Relaxed structures from a DFT study of Ge (Fd-3m) with As on 0.463% of the Ge sites (2.0×10²⁰ cm⁻³); periodic array of neutral dopants, at the undoped r2SCAN lattice

They can include metastable forms, forms that only their symmetry keeps from distorting, and reference structures, such as a clean host or a free molecule. Many lattices were held, and may come from another functional.

A doped cell (1 As and 215 Ge atoms), relaxed in r2SCAN on the undoped crystal's lattice:
216
Lattice="17.0294 0 0 0 17.0294 0 0 0 17.0294" pbc="T T T"
Ge 0.717 0.729 0.717
Ge 6.386 0.71 0.711
Ge 12.055 0.69 0.717
Ge 9.222 3.548 0.71
Ge 3.553 3.552 0.714
Ge 14.92 3.555 0.717
Ge 0.714 6.391 0.714
Ge 6.387 6.387 0.71
Ge 12.062 6.388 0.71
Ge 3.549 9.225 0.71
Ge 9.223 9.224 0.71
Ge 14.901 9.224 0.711
Ge 0.71 12.06 0.71
Ge 6.386 12.062 0.71
Ge 12.058 12.057 0.714
Ge 3.55 14.901 0.71
Ge 9.219 14.897 0.714
Ge 14.881 14.893 0.717
Ge 4.968 2.128 2.13
Ge 10.644 2.135 2.128
Ge 16.321 2.13 2.142
Ge 2.13 4.968 2.13
Ge 7.804 4.968 2.13
Ge 13.476 4.966 2.128
Ge 4.967 7.805 2.129
Ge 10.642 7.806 2.13
Ge 16.32 7.807 2.13
Ge 2.13 10.643 2.13
Ge 7.805 10.643 2.129
Ge 13.482 10.642 2.13
Ge 4.968 13.48 2.13
Ge 10.642 13.48 2.13
Ge 16.326 13.482 2.128
Ge 2.128 16.314 2.128
Ge 7.804 16.32 2.13
Ge 13.481 16.319 2.142
Ge 3.547 0.711 3.547
Ge 9.225 0.709 3.547
Ge 6.387 3.548 3.549
Ge 3.549 6.387 3.549
Ge 9.224 6.386 3.548
Ge 14.902 6.385 3.547
Ge 0.71 9.225 3.549
Ge 6.386 9.224 3.548
Ge 12.062 9.224 3.549
Ge 3.548 12.062 3.548
Ge 9.223 12.061 3.549
Ge 14.9 12.064 3.547
Ge 6.386 14.901 3.549
Ge 14.901 0.71 3.556
Ge 12.062 3.548 3.55
Ge 0.714 3.552 3.553
Ge 0.71 14.901 3.55
Ge 12.058 14.897 3.553
Ge 2.13 2.128 4.968
Ge 7.806 2.129 4.966
Ge 13.48 2.13 4.97
Ge 4.967 4.967 4.967
Ge 10.642 4.968 4.968
Ge 16.32 4.968 4.968
Ge 2.129 7.805 4.967
Ge 7.805 7.805 4.967
Ge 13.481 7.805 4.966
Ge 4.967 10.643 4.967
Ge 10.643 10.643 4.967
Ge 16.32 10.644 4.966
Ge 2.13 13.48 4.968
Ge 7.805 13.481 4.967
Ge 13.482 13.48 4.968
Ge 4.966 16.319 4.966
Ge 10.642 16.32 4.968
Ge 16.321 16.318 4.97
Ge 0.711 0.71 6.386
Ge 6.386 0.71 6.386
Ge 12.061 0.71 6.386
Ge 3.549 3.548 6.387
Ge 9.223 3.548 6.386
Ge 14.901 3.549 6.386
Ge 0.71 6.387 6.387
Ge 6.386 6.386 6.386
Ge 12.062 6.387 6.386
Ge 3.548 9.224 6.386
Ge 9.224 9.224 6.386
Ge 14.901 9.224 6.386
Ge 0.71 12.062 6.386
Ge 6.386 12.062 6.386
Ge 12.062 12.062 6.387
Ge 3.549 14.901 6.386
Ge 9.223 14.901 6.387
Ge 14.901 14.9 6.386
Ge 4.966 2.129 7.806
Ge 10.642 2.128 7.804
Ge 16.321 2.13 7.802
Ge 2.13 4.968 7.804
Ge 7.805 4.967 7.805
Ge 13.482 4.968 7.804
Ge 4.967 7.805 7.805
Ge 10.643 7.805 7.805
Ge 16.32 7.805 7.806
Ge 2.129 10.643 7.805
Ge 7.805 10.643 7.805
Ge 13.481 10.644 7.806
Ge 4.967 13.481 7.805
Ge 10.642 13.48 7.804
Ge 16.32 13.48 7.804
Ge 2.13 16.32 7.804
Ge 7.806 16.319 7.806
Ge 13.48 16.318 7.802
Ge 3.547 0.709 9.225
Ge 9.225 0.711 9.225
Ge 14.901 0.71 9.216
Ge 0.71 3.548 9.222
Ge 6.386 3.548 9.223
Ge 12.058 3.552 9.219
Ge 3.548 6.386 9.224
Ge 9.223 6.387 9.223
Ge 14.9 6.385 9.225
Ge 0.71 9.224 9.223
Ge 6.386 9.224 9.224
Ge 12.062 9.225 9.223
Ge 3.549 12.061 9.223
Ge 9.224 12.062 9.224
Ge 14.902 12.064 9.225
Ge 0.714 14.897 9.219
Ge 6.387 14.901 9.223
Ge 12.062 14.901 9.222
Ge 2.128 2.135 10.644
Ge 7.804 2.128 10.642
Ge 13.481 2.13 10.63
Ge 4.968 4.968 10.642
Ge 10.642 4.968 10.642
Ge 16.326 4.966 10.644
Ge 2.13 7.806 10.642
Ge 7.805 7.805 10.643
Ge 13.482 7.807 10.642
Ge 4.967 10.643 10.643
Ge 10.642 10.643 10.642
Ge 16.32 10.642 10.642
Ge 2.13 13.48 10.642
Ge 7.804 13.48 10.642
Ge 13.476 13.482 10.644
Ge 4.968 16.32 10.642
Ge 10.644 16.314 10.644
Ge 16.321 16.319 10.63
Ge 0.717 0.69 12.055
Ge 6.386 0.71 12.061
Ge 12.055 0.729 12.055
Ge 3.55 3.548 12.062
Ge 9.219 3.552 12.058
Ge 14.881 3.555 12.055
Ge 0.71 6.388 12.062
Ge 6.386 6.387 12.062
Ge 12.058 6.391 12.058
Ge 3.549 9.224 12.062
Ge 9.223 9.225 12.062
Ge 14.901 9.224 12.061
Ge 0.714 12.057 12.058
Ge 6.387 12.062 12.062
Ge 12.062 12.06 12.062
Ge 3.553 14.897 12.058
Ge 9.222 14.901 12.062
Ge 14.92 14.893 12.055
Ge 4.97 2.13 13.48
Ge 10.63 2.13 13.481
Ge 16.348 2.156 13.454
Ge 2.128 4.966 13.476
Ge 7.804 4.968 13.482
Ge 13.481 4.98 13.481
Ge 4.966 7.805 13.481
Ge 10.642 7.807 13.482
Ge 16.321 7.808 13.48
Ge 2.13 10.642 13.482
Ge 7.806 10.644 13.481
Ge 13.48 10.64 13.48
Ge 4.968 13.48 13.482
Ge 10.644 13.482 13.476
Ge 16.321 13.468 13.481
Ge 2.142 16.319 13.481
Ge 7.802 16.318 13.48
Ge 13.454 16.292 13.454
Ge 3.556 0.71 14.901
Ge 9.216 0.71 14.901
As 14.901 0.71 14.901
Ge 6.386 3.549 14.901
Ge 0.717 3.555 14.92
Ge 12.055 3.555 14.881
Ge 3.547 6.385 14.902
Ge 9.225 6.385 14.9
Ge 14.901 6.394 14.901
Ge 0.711 9.224 14.901
Ge 6.386 9.224 14.901
Ge 12.061 9.224 14.901
Ge 3.547 12.064 14.9
Ge 9.225 12.064 14.902
Ge 14.901 12.054 14.901
Ge 0.717 14.893 14.881
Ge 6.386 14.9 14.901
Ge 12.055 14.893 14.92
Ge 2.142 2.13 16.321
Ge 7.802 2.13 16.321
Ge 13.454 2.156 16.348
Ge 4.968 4.968 16.32
Ge 10.644 4.966 16.326
Ge 16.321 4.98 16.321
Ge 2.13 7.807 16.32
Ge 7.806 7.805 16.32
Ge 13.48 7.808 16.321
Ge 4.966 10.644 16.32
Ge 10.642 10.642 16.32
Ge 16.321 10.64 16.321
Ge 2.128 13.482 16.326
Ge 7.804 13.48 16.32
Ge 13.481 13.468 16.321
Ge 4.97 16.318 16.321
Ge 10.63 16.319 16.321
Ge 16.348 16.292 16.348
